Relaxed structures: PbCd2STe2

In PbCd2STe2, every Cd atom was replaced by Mn, Zn or Hg. Each began in the structure of PbCd2STe2, and the atoms and the lattice relaxed within its symmetry.

PbCd2STe2 (Imm2), unstable to distortion according to a learned potential, relaxed in r2SCAN (VASP):
{"group": "Imm2", "cell": {"a": 4.489, "b": 4.778, "c": 19.755}, "sites": [["Cd", "2a", 0, 0, 0.3376], ["Cd", "2a", 0, 0, 0.6727], ["Pb", "2a", 0, 0, 0.9833], ["S", "2b", 0, 0.5, 0.9041], ["Te", "2b", 0, 0.5, 0.2591], ["Te", "2b", 0, 0.5, 0.5933]]}

PbMn2STe2 (Imm2), spin-polarized, not the ground state, unstable to distortion according to a learned potential, relaxed in PBEsol (VASP):
{"group": "Imm2", "cell": {"a": 4.23, "b": 4.657, "c": 18.777}, "sites": [["Mn", "2b", 0, 0.5, 0.3373], ["Mn", "2b", 0, 0.5, 0.673], ["Pb", "2b", 0, 0.5, 0.9814], ["S", "2a", 0, 0, 0.8962], ["Te", "2a", 0, 0, 0.2608], ["Te", "2a", 0, 0, 0.6014]]}

PbZn2STe2 (Imm2), unstable to distortion according to a learned potential, relaxed in PBEsol (VASP):
{"group": "Imm2", "cell": {"a": 4.177, "b": 4.425, "c": 19.317}, "sites": [["Pb", "2b", 0, 0.5, 0.9848], ["S", "2a", 0, 0, 0.8936], ["Te", "2a", 0, 0, 0.2581], ["Te", "2a", 0, 0, 0.6026], ["Zn", "2b", 0, 0.5, 0.3333], ["Zn", "2b", 0, 0.5, 0.6776]]}

PbHg2STe2 (Imm2), unstable to distortion according to a learned potential, relaxed in PBEsol (VASP):
{"group": "Imm2", "cell": {"a": 4.481, "b": 4.717, "c": 19.637}, "sites": [["Hg", "2b", 0, 0.5, 0.3371], ["Hg", "2b", 0, 0.5, 0.6727], ["Pb", "2b", 0, 0.5, 0.9838], ["S", "2a", 0, 0, 0.9046], ["Te", "2a", 0, 0, 0.2585], ["Te", "2a", 0, 0, 0.5933]]}

PbHg2STe2 (Imm2), held on the lattice of PbCd2STe2, relaxed in r2SCAN (VASP):
{"group": "Imm2", "cell": {"a": 4.489, "b": 4.778, "c": 19.755}, "sites": [["Hg", "2a", 0, 0, 0.3366], ["Hg", "2a", 0, 0, 0.6723], ["Pb", "2a", 0, 0, 0.9834], ["S", "2b", 0, 0.5, 0.9053], ["Te", "2b", 0, 0.5, 0.259], ["Te", "2b", 0, 0.5, 0.5934]]}

PbHg2STe2 (Imm2), held on the lattice of PbCd2STe2, relaxed in PBEsol (VASP):
{"group": "Imm2", "cell": {"a": 4.439, "b": 4.727, "c": 19.604}, "sites": [["Hg", "2a", 0, 0, 0.3369], ["Hg", "2a", 0, 0, 0.6722], ["Pb", "2a", 0, 0, 0.9834], ["S", "2b", 0, 0.5, 0.9051], ["Te", "2b", 0, 0.5, 0.2589], ["Te", "2b", 0, 0.5, 0.5935]]}
